Relaxed structures from a DFT study of interstitial Zn in SiO2 (P3221)

They can include metastable forms and reference structures, such as a clean host or a free molecule. Learned potentials proposed many of the starting structures, and made any amorphous part.

A periodic cell (O108Si54Zn), relaxed in r2SCAN:
163
Lattice="7.3794 -4.2605 -10.8317 0 8.521 -10.8317 7.3794 4.2605 10.8317" pbc="T T T"
O 8.75 5.41 -17.444
O 5.804 3.669 -16.887
Si 6.266 2.265 -16.233
O 7.73 2.425 -15.59
O 7.704 6.021 -15.093
Si 11.24 6.491 -14.465
Si 8.847 2.23 -14.449
Si 6.254 6.266 -14.437
O 5.715 4.891 -13.783
O 8.914 3.578 -13.59
O 10.844 5.312 -13.459
O 8.539 1.049 -13.412
O 6.325 7.389 -13.275
Si 7.349 0.266 -12.68
Si 4.774 4.277 -12.619
Si 9.771 4.494 -12.596
O 3.811 5.415 -12.007
O 6.334 1.229 -11.894
O 8.717 5.482 -11.891
O 8.042 -0.77 -11.665
O 10.578 3.66 -11.477
O 3.339 7.911 -11.469
O 5.678 3.703 -11.407
O 8.123 7.976 -11.405
O 12.941 7.951 -11.383
Si 11.131 2.296 -10.834
Si 3.785 6.506 -10.818
Si 13.566 6.567 -10.836
Si 6.201 2.334 -10.735
Si 8.683 6.616 -10.748
O 5.247 6.71 -10.181
O 7.658 2.588 -10.099
O 10.157 6.844 -10.143
O 7.675 -2.533 -9.76
O 10.129 1.789 -9.671
O 12.588 5.95 -9.703
O 2.739 6.04 -9.683
O 5.186 1.785 -9.601
O 7.726 6.088 -9.561
Si 6.237 -2.297 -9.072
Si 3.715 1.998 -8.969
Si 8.684 2.012 -8.995
Si 6.229 6.223 -8.997
Si 11.157 6.248 -9.022
Si 1.28 6.27 -9.03
O 3.17 9.157 -8.503
O 8.167 0.598 -8.417
O 5.717 4.806 -8.425
O 10.57 4.874 -8.417
O 8.106 9.113 -8.401
O 13.171 9.068 -8.441
O 6.332 -1.191 -7.89
O 3.79 3.119 -7.804
O 8.757 3.081 -7.789
O 6.236 7.317 -7.808
O 11.306 7.318 -7.82
O 1.374 7.366 -7.847
Si 2.313 8.546 -7.278
Si 12.252 8.49 -7.251
Si 7.239 -0.024 -7.247
Si 4.782 4.251 -7.227
Si 9.692 4.257 -7.21
Si 7.199 8.471 -7.226
O 11.336 9.687 -6.684
O 6.301 1.13 -6.612
O 11.191 1.084 -6.571
O 13.675 5.407 -6.569
O 3.903 5.452 -6.615
O 6.252 9.618 -6.62
O 8.765 5.39 -6.54
O 3.327 7.975 -6.154
O 8.17 -0.618 -6.067
O 5.739 3.647 -6.078
O 10.673 3.641 -6.087
O 8.166 7.892 -6.066
O 3.195 -0.679 -6.03
O 0.769 3.631 -6.042
Si 3.836 -2.049 -5.471
Si 6.262 2.258 -5.452
Si 3.866 6.61 -5.492
Si 8.698 -2.006 -5.434
Si 11.15 2.243 -5.445
Si 8.702 6.526 -5.394
Si 1.276 2.268 -5.348
O 12.631 2.456 -4.864
O 7.801 10.831 -4.879
O 10.166 -1.802 -4.816
O 5.257 -1.746 -4.779
O 7.717 2.477 -4.804
O 5.324 6.846 -4.845
O 10.157 6.782 -4.756
O 2.752 2.504 -4.743
O 10.256 10.053 -4.353
O 5.252 1.791 -4.285
O 2.881 6.147 -4.303
O 5.253 10.274 -4.307
O 10.17 1.803 -4.244
O 7.72 6.046 -4.204
O 12.61 6.091 -4.249
Si 8.827 10.341 -3.701
Si 3.812 2.03 -3.62
Si 8.705 2.009 -3.611
Si 13.594 2.395 -3.585
Si 6.242 6.313 -3.623
Si 11.158 6.276 -3.592
O 3.36 0.624 -2.981
O 8.198 0.623 -2.96
O 13.857 3.863 -3.015
O 5.668 4.936 -3.017
O 10.647 4.885 -2.952
O 8.238 9.054 -2.952
O 11.323 -0.655 -2.804
O 9.018 11.527 -2.583
O 3.859 3.141 -2.451
O 8.738 3.149 -2.466
O 6.269 7.421 -2.443
O 11.227 7.378 -2.411
O 12.934 1.611 -2.343
Si 2.45 -0.048 -1.846
Si 7.241 0.03 -1.8
Si 12.183 0.252 -1.767
Si 4.778 4.309 -1.824
Si 9.689 4.269 -1.799
Si 7.23 8.538 -1.789
O 1.41 1.019 -1.224
O 6.293 1.197 -1.217
O 3.846 5.436 -1.158
O 8.763 5.431 -1.166
O 6.348 9.754 -1.209
O 10.985 1.019 -0.947
O 5.745 3.701 -0.679
O 10.587 3.625 -0.621
O 8.115 7.912 -0.594
Si 1.278 2.199 -0.113
Si 6.222 2.3 -0.038
Si 8.668 6.525 0.018
Si 11.066 2.248 0.082
O 2.72 2.533 0.543
O 5.211 6.803 0.642
O 7.662 2.509 0.655
O 12.563 2.475 0.653
O 10.117 6.77 0.682
O 7.646 11.063 0.657
O 5.179 1.791 1.086
O 7.664 6.003 1.172
O 10.119 1.875 1.333
Si 3.717 2.024 1.718
Si 6.204 6.27 1.8
Si 8.615 2.016 1.864
O 5.666 4.886 2.421
O 8.153 9.14 2.447
O 10.535 4.888 2.51
O 3.812 3.106 2.919
O 8.621 3.124 3.048
O 6.287 7.376 2.976
Si 4.762 4.229 3.585
Si 7.224 8.519 3.617
Si 9.614 4.235 3.672
O 8.694 5.357 4.376
O 5.753 3.603 4.709
Si 6.27 2.218 5.363
O 7.655 6.093 6.699
Zn 6.895 3.774 7.805

A periodic cell (O108Si54Zn), relaxed in r2SCAN:
163
Lattice="7.3794 -4.2605 -10.8317 0 8.521 -10.8317 7.3794 4.2605 10.8317" pbc="T T T"
O 8.795 5.423 -17.4
O 5.727 3.651 -16.85
Si 6.239 2.234 -16.276
O 7.694 2.437 -15.616
O 7.721 6.035 -15.037
Si 8.71 1.953 -14.454
Si 11.186 6.228 -14.432
Si 6.284 6.322 -14.353
O 8.196 0.572 -13.799
O 10.669 4.83 -13.813
O 5.73 4.959 -13.7
O 8.778 3.077 -13.295
O 11.261 7.321 -13.242
O 6.405 7.476 -13.208
Si 9.728 4.209 -12.654
Si 7.28 -0.052 -12.622
Si 4.839 4.149 -12.629
O 6.339 1.069 -11.958
O 8.803 5.352 -12.003
O 3.764 5.08 -11.897
O 2.898 7.439 -11.701
O 8.229 -0.653 -11.465
O 5.826 3.567 -11.496
O 10.649 3.595 -11.476
O 8.383 7.871 -11.497
O 13.147 7.895 -11.476
Si 3.663 6.294 -10.866
Si 6.302 2.198 -10.806
Si 8.758 6.462 -10.834
O 5.146 6.681 -10.313
O 7.761 2.44 -10.167
O 10.19 6.683 -10.145
O 10.218 1.706 -9.653
O 7.65 6.013 -9.75
O 7.726 -2.497 -9.609
O 5.283 1.746 -9.637
O 2.79 5.915 -9.574
O 12.669 6.05 -9.624
Si 6.18 6.243 -9.128
Si 6.253 -2.26 -8.998
Si 8.764 1.949 -9.001
Si 3.813 1.979 -9.018
Si 1.326 6.24 -8.991
Si 11.21 6.254 -8.976
O 8.118 9.192 -8.453
O 8.223 0.58 -8.35
O 5.7 4.872 -8.422
O 10.711 4.854 -8.357
O 13.085 9.148 -8.355
O 3.336 9.174 -8.369
O 6.247 7.404 -8.008
O 3.852 3.105 -7.859
O 1.419 7.414 -7.885
O 6.309 -1.143 -7.832
O 8.846 3.075 -7.844
O 11.231 7.391 -7.82
Si 7.179 8.522 -7.314
Si 7.258 -0.008 -7.194
Si 4.79 4.258 -7.232
Si 9.745 4.253 -7.214
Si 12.164 8.544 -7.17
Si 2.359 8.552 -7.23
O 13.658 5.426 -6.652
O 6.193 9.62 -6.657
O 6.319 1.148 -6.583
O 11.282 1.209 -6.586
O 3.866 5.411 -6.591
O 8.772 5.394 -6.622
O 11.265 9.704 -6.494
O 8.12 7.88 -6.158
O 5.723 3.639 -6.063
O 3.262 7.91 -6.057
O 8.179 -0.614 -6.013
O 3.345 -0.542 -5.985
O 0.716 3.633 -6.03
O 10.684 3.701 -6.023
Si 8.686 6.53 -5.474
Si 8.718 -1.995 -5.385
Si 1.313 2.27 -5.413
Si 6.227 2.251 -5.407
Si 11.22 2.313 -5.412
Si 3.789 6.526 -5.426
Si 3.817 -1.943 -5.336
O 7.685 2.477 -4.753
O 12.683 2.525 -4.776
O 2.775 2.57 -4.807
O 5.244 6.794 -4.786
O 10.145 6.768 -4.814
O 10.181 -1.764 -4.748
O 5.263 -1.698 -4.67
O 5.201 1.724 -4.264
O 10.209 1.815 -4.263
O 12.604 5.913 -4.335
O 2.79 5.997 -4.27
O 7.699 6.03 -4.295
O 5.261 10.265 -4.261
O 10.164 10.364 -4.18
Si 11.159 6.194 -3.686
Si 8.636 10.526 -3.676
Si 3.729 1.981 -3.642
Si 8.744 2.002 -3.631
Si 13.646 1.97 -3.604
Si 6.247 6.265 -3.636
O 3.058 0.6 -3.099
O 8.321 0.57 -3.026
O 13.07 0.596 -2.996
O 10.606 4.83 -3.035
O 5.7 4.874 -3.031
O 8.177 9.152 -2.966
O 3.843 3.102 -2.478
O 11.343 7.274 -2.512
O 8.768 3.09 -2.438
O 13.72 3.06 -2.416
O 6.336 7.354 -2.445
Si 2.152 -0.06 -1.899
Si 4.791 4.247 -1.85
Si 7.462 0.035 -1.778
Si 12.184 -0.028 -1.797
Si 9.717 4.237 -1.821
Si 7.26 8.509 -1.8
O 3.844 5.373 -1.191
O 8.796 5.39 -1.173
O 1.369 1.085 -1.082
O 11.251 1.11 -1.136
O 6.311 9.631 -1.134
O 6.779 1.291 -1.029
Zn 4.475 0.723 -0.811
O 10.681 3.626 -0.674
O 5.783 3.699 -0.695
O 8.209 7.887 -0.647
Si 11.191 2.254 0.004
Si 3.806 6.476 -0.012
Si 8.736 6.506 -0.004
Si 6.272 10.772 0.011
Si 1.354 2.24 0.051
Si 6.389 2.428 0.082
O 12.652 2.496 0.646
O 5.277 6.716 0.599
O 10.201 6.721 0.633
O 7.739 10.986 0.642
O 2.797 2.547 0.706
O 7.795 2.796 0.777
O 10.185 1.781 1.18
O 7.74 6.03 1.173
O 5.388 1.996 1.311
Si 3.843 2.062 1.845
Si 6.264 6.238 1.785
Si 8.749 2.065 1.86
O 5.742 4.863 2.441
O 10.666 4.86 2.461
O 8.177 9.123 2.477
O 6.284 7.366 2.942
O 3.807 3.167 3.025
O 8.878 3.058 3.119
Si 4.798 4.286 3.621
Si 7.206 8.507 3.604
Si 9.769 4.274 3.671
O 8.797 5.421 4.251
O 5.723 3.634 4.773
Si 6.211 2.209 5.348
O 7.72 2.344 5.877
O 7.73 5.984 6.599
O 8.469 3.237 8.189

A periodic cell (O48Si24Zn, charge -2), relaxed in r2SCAN:
73
Lattice="-4.9196 -8.521 0 -9.8392 0 0 0 0 -10.8317" pbc="T T T"
Si -11.007 -2.085 -10.782
Si -3.72 -6.188 -10.741
Si -6.333 -2.074 -10.746
O -4.873 -1.638 -10.129
O -12.134 -6.013 -9.973
O -9.508 -6.626 -9.9
O -9.664 -2.023 -9.92
O -2.379 -2.478 -9.8
O -4.827 -6.677 -9.65
O -7.113 -2.88 -9.558
Si -10.873 -6.458 -9.065
Si -6.353 -6.48 -9.081
Si -3.796 -2.246 -9.09
Si -8.487 -2.36 -8.885
O -4.323 -3.646 -8.5
O -11.2 -7.902 -8.39
O -6.668 -7.911 -8.312
O -8.931 -3.598 -7.978
O -10.824 -5.371 -7.855
O -6.212 -5.37 -7.858
O -3.605 -1.221 -7.856
O -8.253 -1.078 -7.939
Si -12.211 -8.486 -7.289
Si -5.186 -4.27 -7.286
Si -2.701 -0.056 -7.205
Si -9.996 -4.289 -7.013
O -13.123 -7.291 -6.727
O -8.629 -7.468 -6.598
O -5.975 -3.1 -6.51
O -10.973 -3.171 -6.387
O -4.136 -4.885 -6.223
O -6.441 -0.59 -6.071
O -1.806 -0.678 -6.006
O -9.152 -4.988 -5.839
Si -13.353 -6.21 -5.559
Si -8.623 -6.43 -5.359
Si -6.028 -1.972 -5.349
Si -1.221 -1.995 -5.272
O -7.116 -6.301 -4.844
O -11.956 -5.805 -4.844
O -9.605 -1.654 -4.672
O -4.615 -1.752 -4.612
O -4.571 -6.853 -4.536
O -7.14 -2.416 -4.29
O -9.629 -6.944 -4.21
O -2.187 -2.489 -4.086
Si -5.943 -6.542 -3.759
Si -11.089 -6.493 -3.639
Si -8.53 -2.122 -3.53
Si -3.641 -2.24 -3.391
O -11.926 -7.763 -3.175
O -9.05 -3.55 -2.963
O -6.307 -7.876 -2.919
O -5.834 -5.22 -2.913
O -4.17 -3.518 -2.658
O -10.794 -5.42 -2.455
O -8.373 -1.064 -2.36
O -3.419 -0.965 -2.383
Si -7.26 -8.458 -1.764
Si -9.891 -4.253 -1.78
Si -12.326 -8.399 -1.62
Si -5.319 -4.35 -1.602
O -6.078 -2.908 -1.251
O -13.42 -7.282 -1.084
O -8.111 -7.263 -1.057
O -10.904 -3.18 -1.119
Zn -10.158 -7.686 -0.8
O -6.445 -5.251 -0.604
O -8.927 -4.794 -0.625
O -4.07 -4.773 -0.586
O -1.457 -0.647 -0.619
O -7.304 -0.835 -0.178
Si -7.83 -5.911 -0.023

A periodic cell (O48Si24Zn, charge -2), relaxed in r2SCAN:
73
Lattice="-4.9196 -8.521 0 -9.8392 0 0 0 0 -10.8317" pbc="T T T"
Si -6.086 -1.921 -10.787
Si -13.172 -5.918 -10.729
O -7.328 -6.321 -10.381
O -4.706 -6.725 -10.257
O -9.609 -2.213 -10.242
O -4.756 -1.662 -9.914
O -9.826 -6.755 -9.722
O -7.093 -2.632 -9.738
O -2.144 -2.27 -9.672
Si -6.068 -6.502 -9.4
O -12.312 -5.621 -9.38
Si -8.569 -2.49 -9.114
Si -3.541 -2.056 -8.95
Si -11.097 -6.503 -8.771
O -5.849 -5.169 -8.536
O -6.312 -7.737 -8.391
O -11.642 -7.952 -8.327
O -8.914 -3.884 -8.345
O -3.92 -3.395 -8.108
O -8.526 -1.322 -7.955
O -3.416 -0.834 -7.868
O -10.625 -5.675 -7.465
Si -5.088 -4.269 -7.451
Si -7.248 -8.364 -7.231
Si -7.637 -0.193 -7.24
Si -9.793 -4.345 -7.089
O -6.224 -3.309 -6.826
O -10.758 -3.157 -6.578
O -13.532 -7.651 -6.525
O -8.011 -7.177 -6.45
O -4.48 -5.188 -6.27
O -1.39 -0.61 -6.168
O -6.651 -0.825 -6.125
O -8.819 -4.75 -5.868
Si -6.105 -2.252 -5.613
Si -3.843 -6.437 -5.476
Si -10.795 -1.99 -5.458
Si -8.485 -6.202 -5.253
O -4.539 -2.176 -5.231
O -12.261 -6.016 -4.867
O -9.365 -1.807 -4.754
O -9.78 -6.806 -4.53
O -6.955 -2.778 -4.365
O -2.064 -2.394 -4.359
O -4.844 -6.903 -4.295
O -7.279 -5.967 -4.225
Si -3.598 -2.175 -3.918
Si -11.166 -6.48 -3.741
Si -8.325 -2.348 -3.596
Si -6.07 -6.513 -3.323
O -3.789 -0.7 -3.282
O -11.672 -7.795 -3.014
O -4.006 -3.417 -2.98
O -8.944 -3.683 -2.945
O -10.962 -5.212 -2.784
O -6.61 -7.819 -2.525
O -8.017 -1.291 -2.495
O -5.616 -5.371 -2.286
Si -3.062 -0.057 -1.978
Si -10.073 -4.194 -1.903
Si -12.548 -8.304 -1.66
Si -4.813 -4.064 -1.745
O -8.916 -7.425 -1.332
O -11.012 -3.072 -1.298
O -5.838 -3.002 -1.141
O -2.806 -1.259 -0.996
Zn -9.818 -0.011 -0.943
O -12.219 -6.741 -0.839
O -9.271 -4.946 -0.707
O -6.59 -0.554 -0.569
O -3.834 -4.524 -0.546
Si -1.284 -1.777 -0.215
Si -8.853 -6.366 -0.113

A periodic cell (O108Si54Zn, charge -2), relaxed in r2SCAN:
163
Lattice="7.3794 -4.2605 -10.8317 0 8.521 -10.8317 7.3794 4.2605 10.8317" pbc="T T T"
O 8.956 5.515 -17.559
O 5.767 3.636 -16.928
Si 6.298 2.275 -16.255
O 7.747 2.527 -15.598
O 5.343 6.671 -15.471
O 7.756 5.739 -15.251
Si 8.743 1.998 -14.445
Si 6.424 6.107 -14.381
Si 11.154 6.239 -14.423
O 8.19 0.609 -13.831
O 5.826 4.713 -13.802
O 10.656 4.835 -13.807
O 8.814 3.073 -13.247
O 6.742 7.126 -13.239
O 11.245 7.32 -13.23
Si 7.237 0.015 -12.666
Si 4.788 4.271 -12.634
Si 9.716 4.258 -12.622
O 3.825 5.412 -12.116
O 6.305 1.154 -12.022
O 8.803 5.415 -12.017
O 2.183 7.245 -11.794
O 8.172 -0.602 -11.497
O 5.664 3.61 -11.433
O 10.634 3.656 -11.433
O 13.042 7.906 -11.372
O 8.177 7.914 -11.343
Si 3.687 6.676 -11.011
Si 8.599 -2.052 -10.919
Si 6.22 2.245 -10.83
Si 11.145 2.28 -10.779
Si 8.678 6.51 -10.82
Si 13.585 6.53 -10.716
O 7.689 2.45 -10.192
O 5.218 6.23 -10.197
O 10.152 6.733 -10.164
O 7.603 -2.478 -9.726
O 5.244 1.704 -9.655
O 2.804 6.094 -9.696
O 10.139 1.752 -9.628
O 7.776 5.839 -9.648
O 12.562 5.964 -9.603
Si 6.271 6.012 -9.063
Si 6.16 -2.276 -9.044
Si 3.779 1.988 -9.043
Si 8.663 1.964 -9.004
Si 11.107 6.242 -8.977
Si 1.395 6.29 -9.003
O 8.137 0.584 -8.353
O 3.433 9.111 -8.432
O 13.053 9.1 -8.428
O 10.588 4.864 -8.321
O 8.079 9.203 -8.316
O 5.932 4.677 -8.184
O 6.325 7.234 -7.979
O 3.813 3.129 -7.902
O 6.275 -1.195 -7.848
O 8.709 3.082 -7.842
O 1.483 7.406 -7.823
O 11.188 7.376 -7.813
Si 7.134 8.412 -7.273
Si 2.464 8.546 -7.268
Si 7.195 -0.044 -7.192
Si 4.779 4.204 -7.175
Si 9.642 4.218 -7.188
Si 12.162 8.516 -7.211
O 6.021 9.423 -6.66
O 6.227 1.087 -6.572
O 11.196 1.07 -6.619
O 3.884 5.432 -6.619
O 13.784 5.398 -6.558
O 8.721 5.35 -6.515
O 11.317 9.711 -6.54
O 8.095 7.851 -6.086
O 8.12 -0.654 -6.016
O 3.601 -0.489 -5.962
O 0.902 3.635 -6.015
O 10.576 3.561 -6.05
O 3.335 7.941 -6.044
O 5.475 3.513 -5.894
Si 8.734 -2.041 -5.451
Si 3.921 -1.96 -5.351
Si 11.066 2.158 -5.427
Si 3.831 6.531 -5.436
Si 8.697 6.522 -5.407
Si 6.119 2.143 -5.349
Si 1.343 2.261 -5.295
O 7.654 10.691 -5.143
O 7.586 2.451 -4.782
O 5.295 6.74 -4.791
O 10.181 6.779 -4.82
O 10.159 -1.744 -4.743
O 12.482 2.429 -4.717
O 2.699 2.498 -4.458
O 10.024 1.602 -4.339
O 2.821 6.029 -4.27
O 12.648 6.036 -4.288
O 5.228 10.258 -4.252
O 10.138 10.392 -4.316
O 5.151 1.574 -4.186
O 7.755 6.064 -4.177
Si 8.612 10.614 -3.853
Si 8.606 1.939 -3.624
Si 13.533 1.988 -3.58
Si 6.284 6.328 -3.576
Si 11.191 6.288 -3.643
Si 3.789 1.929 -3.402
O 10.698 4.899 -3.001
O 8.06 0.626 -2.928
O 13.036 0.635 -2.869
O 5.76 4.977 -2.881
O 8.184 9.356 -2.942
O 3.24 0.603 -2.659
O 8.803 3.205 -2.647
O 13.652 3.15 -2.465
O 11.236 7.373 -2.466
O 6.342 7.524 -2.494
O 4.055 3.079 -2.297
Si 1.914 -0.088 -1.959
Si 9.701 4.279 -1.894
Si 7.295 8.642 -1.81
Si 12.11 -0.025 -1.721
Si 4.88 4.324 -1.698
Si 7.137 0.154 -1.598
O 1.095 1.157 -1.302
O 8.764 5.422 -1.235
O 11.131 1.089 -1.093
O 3.846 5.422 -1.114
O 6.339 9.707 -1.076
Zn 4.971 -0.084 -0.888
O 7.411 1.73 -0.809
O 10.581 3.628 -0.704
O 8.251 7.938 -0.716
O 5.842 3.884 -0.485
Si 8.724 6.542 -0.07
Si 11.023 2.259 0.016
Si 6.518 2.564 0.185
O 2.72 2.285 0.492
O 10.182 6.707 0.592
O 12.478 2.5 0.686
O 5.212 6.818 0.705
O 5.267 1.771 0.914
O 7.587 11.054 0.86
O 7.699 6.092 1.093
O 9.973 1.846 1.16
O 7.526 3.023 1.37
Si 3.826 1.948 1.624
Si 6.277 6.312 1.808
Si 8.665 2.113 2.063
O 5.761 4.95 2.478
O 10.638 4.875 2.46
O 8.323 9.144 2.508
O 3.848 3.177 2.684
O 6.415 7.403 2.988
O 9.076 2.971 3.36
Si 4.754 4.229 3.502
Si 7.364 8.53 3.64
Si 9.91 4.273 3.77
O 8.947 5.395 4.406
O 5.61 3.47 4.637
Si 6.113 2.079 5.272
O 7.57 6.025 6.538
O 8.412 3.538 7.668

A periodic cell (O48Si24Zn, charge -1, atomic moments summing to 0.6 μB), relaxed in r2SCAN:
73
Lattice="-4.9196 -8.521 0 -9.8392 0 0 0 0 -10.8317" pbc="T T T"
Si -8.515 -6.302 -10.791
Si -3.667 -6.261 -10.813
O -11.979 -6.03 -10.198
O -4.761 -1.599 -10.202
Zn -9.187 -0.009 -10.173
O -7.099 -5.915 -10.124
O -9.854 -2.548 -10.138
O -7.18 -2.491 -9.851
O -2.548 -2.884 -9.829
O -9.537 -6.826 -9.663
O -4.544 -5.961 -9.34
Si -8.602 -2.245 -9.082
Si -3.804 -2.228 -9.073
Si -11 -6.52 -9.031
Si -6.058 -6.231 -8.925
O -6.322 -7.779 -8.454
O -11.545 -7.885 -8.339
O -8.803 -3.671 -8.246
O -4.549 -3.324 -8.188
O -3.308 -1.043 -8.109
O -10.822 -5.385 -7.89
O -8.412 -1.277 -7.722
O -6.316 -5.274 -7.643
Si -7.331 -8.462 -7.382
Si -9.859 -4.274 -7.214
Si -7.558 -0.021 -7.192
Si -5.3 -4.168 -7.052
O -8.286 -7.312 -6.791
O -13.477 -7.412 -6.606
O -10.822 -3.114 -6.614
O -6.221 -3.166 -6.21
O -1.584 -0.603 -6.163
O -4.197 -4.873 -6.095
O -9.053 -4.928 -5.966
O -6.588 -0.546 -6.004
Si -8.476 -6.356 -5.509
Si -3.653 -6.26 -5.474
Si -10.943 -1.983 -5.479
Si -6.136 -1.889 -5.24
O -11.991 -6.056 -4.919
O -4.612 -1.689 -4.76
O -7.099 -6.185 -4.7
O -9.537 -1.716 -4.742
O -9.548 -7.063 -4.54
O -2.161 -2.476 -4.362
O -4.601 -6.756 -4.263
O -7.087 -2.247 -3.994
Si -10.947 -6.676 -3.851
Si -3.588 -2.255 -3.65
Si -6.034 -6.569 -3.551
Si -8.605 -2.109 -3.484
O -11.498 -8.049 -3.219
O -4.12 -3.646 -3.042
O -6.428 -7.952 -2.806
O -9.072 -3.503 -2.842
O -10.687 -5.567 -2.728
O -6.016 -5.364 -2.483
O -3.47 -1.157 -2.473
O -8.655 -0.926 -2.381
Si -12.451 -8.347 -1.941
Si -10.016 -4.394 -1.888
Si -5.052 -4.229 -1.84
Si -2.502 -0.112 -1.725
O -13.075 -6.94 -1.515
O -11.204 -3.46 -1.309
O -5.967 -3.018 -1.276
O -8.305 -7.488 -1.035
O -6.634 -0.518 -0.778
O -9.103 -5.012 -0.716
O -4.173 -4.826 -0.659
O -1.676 -0.938 -0.595
Si -6.158 -1.913 -0.115
Si -11.254 -2.456 -0.047

A periodic cell (O48Si24Zn, charge -1, atomic moments summing to 0.6 μB), relaxed in r2SCAN:
73
Lattice="-4.9196 -8.521 0 -9.8392 0 0 0 0 -10.8317" pbc="T T T"
Si -3.654 -6.286 -10.756
Si -1.242 -2.054 -10.753
Si -5.865 -1.805 -10.733
O -7.157 -5.958 -10.219
O -9.578 -1.925 -10.183
O -12.086 -6.086 -9.987
O -7.035 -2.577 -9.871
O -9.573 -6.761 -9.772
O -4.737 -6.838 -9.674
O -4.741 -1.272 -9.698
O -2.262 -2.312 -9.538
Si -8.444 -2.335 -9.11
Si -10.945 -6.545 -8.965
Si -6.174 -6.5 -9.048
Si -3.678 -2.09 -8.807
O -6.795 -7.834 -8.382
O -8.879 -3.696 -8.356
O -4.243 -3.542 -8.387
O -11.298 -7.958 -8.288
O -8.344 -1.146 -8.023
O -6.059 -5.379 -7.892
O -10.776 -5.411 -7.827
O -3.485 -1.19 -7.484
Si -7.474 -0.025 -7.263
Si -9.857 -4.247 -7.183
Si -5.141 -4.228 -7.237
Si -7.473 -8.47 -7.056
O -13.321 -7.311 -6.806
O -10.78 -3.059 -6.615
O -6.098 -3.126 -6.564
O -8.356 -7.36 -6.3
O -4.162 -4.87 -6.124
O -1.43 -0.525 -6.069
O -8.978 -4.852 -5.972
O -6.728 -0.653 -5.986
Si -3.653 -6.295 -5.561
Si -6.219 -2.052 -5.352
Si -10.922 -1.967 -5.41
Si -8.517 -6.189 -5.2
O -12.084 -6.079 -4.802
O -4.779 -1.8 -4.69
O -9.538 -1.749 -4.661
O -4.731 -6.962 -4.589
O -2.274 -2.483 -4.453
O -7.129 -5.894 -4.437
O -7.248 -2.615 -4.266
O -9.63 -6.667 -4.128
Si -11.149 -6.592 -3.589
Si -5.945 -6.636 -3.587
Si -3.664 -2.332 -3.645
Si -8.647 -2.394 -3.414
O -9.712 -3.667 -3.123
O -11.636 -8.02 -3.033
O -6.539 -8.038 -3.05
O -4.097 -3.733 -2.997
O -3.496 -1.186 -2.517
O -5.42 -5.783 -2.369
O -8.654 -1.104 -2.375
O -11.242 -5.581 -2.321
Si -2.549 -0.082 -1.867
Si -10.33 -4.362 -1.807
Zn -7.316 -3.769 -1.767
Si -7.608 -0.038 -1.784
Si -5.03 -4.246 -1.699
O -8.383 -7.431 -1.221
O -13.364 -7.395 -1.076
O -11.17 -3.302 -0.943
O -5.058 -2.703 -0.917
O -9.153 -4.967 -0.827
O -1.633 -0.691 -0.681
O -6.591 -0.572 -0.642
O -4.069 -4.871 -0.504
Si -8.564 -6.301 -0.094

A periodic cell (O48Si24Zn, charge -1, atomic moments summing to 0.5 μB), relaxed in r2SCAN:
73
Lattice="-4.9196 -8.521 0 -9.8392 0 0 0 0 -10.8317" pbc="T T T"
Si -8.498 -6.341 -10.756
O -9.624 -1.729 -10.265
O -7.017 -6.175 -10.14
O -12.013 -5.825 -10.06
O -4.613 -1.85 -10.129
O -7.142 -2.416 -9.763
O -9.546 -6.683 -9.586
O -2.177 -2.575 -9.623
O -4.437 -6.477 -9.404
Si -8.588 -2.186 -9.102
Si -5.964 -6.536 -8.955
Si -11.016 -6.406 -8.962
Si -3.624 -2.319 -8.953
O -9.131 -3.56 -8.463
O -6.36 -8.017 -8.401
O -11.556 -7.814 -8.375
O -4.177 -3.638 -8.23
O -8.493 -1.091 -7.921
O -3.477 -1.128 -7.874
O -6.121 -5.42 -7.777
O -10.847 -5.381 -7.71
Si -2.473 -0.019 -7.27
Si -12.477 -8.483 -7.242
Si -9.874 -4.211 -7.182
Si -5.145 -4.314 -7.12
O -8.24 -7.272 -6.78
O -13.43 -7.423 -6.503
O -6.104 -3.168 -6.507
O -10.762 -3.116 -6.398
O -8.747 -4.76 -6.17
O -6.574 -0.622 -6.14
O -4.212 -4.948 -5.966
O -1.657 -0.648 -6.03
Si -8.296 -6.198 -5.572
Si -6.085 -1.974 -5.425
Si -3.675 -6.328 -5.311
Si -10.963 -1.968 -5.284
O -4.581 -1.815 -4.865
O -6.921 -6.068 -4.782
O -12.04 -6.074 -4.704
O -9.481 -6.733 -4.639
O -9.57 -1.609 -4.553
O -4.636 -6.887 -4.151
O -2.171 -2.487 -4.163
O -7.059 -2.315 -4.188
Si -10.798 -6.521 -3.78
Si -3.694 -2.36 -3.627
Si -8.455 -2.004 -3.456
Si -6.112 -6.686 -3.438
O -7.15 -7.993 -3.206
O -11.029 -7.986 -3.122
O -4.225 -3.768 -3.064
O -10.532 -5.35 -2.713
O -8.895 -3.315 -2.659
O -6.212 -5.34 -2.472
O -3.81 -1.321 -2.388
O -8.279 -0.763 -2.418
Si -12.006 -8.293 -1.871
Si -2.854 -0.135 -1.865
Si -9.829 -4.275 -1.774
Si -5.148 -4.311 -1.829
O -12.478 -6.843 -1.403
Zn -5.052 -7.724 -1.255
O -6.007 -3.082 -1.204
O -10.956 -3.37 -1.055
O -8.555 -7.54 -1.012
O -1.789 -0.857 -0.839
O -4.204 -4.881 -0.658
O -6.374 -0.543 -0.651
O -8.906 -4.961 -0.65
Si -13.413 -6.293 -0.038
Si -11.073 -2.148 -0.02
Si -6.036 -1.987 -0.031
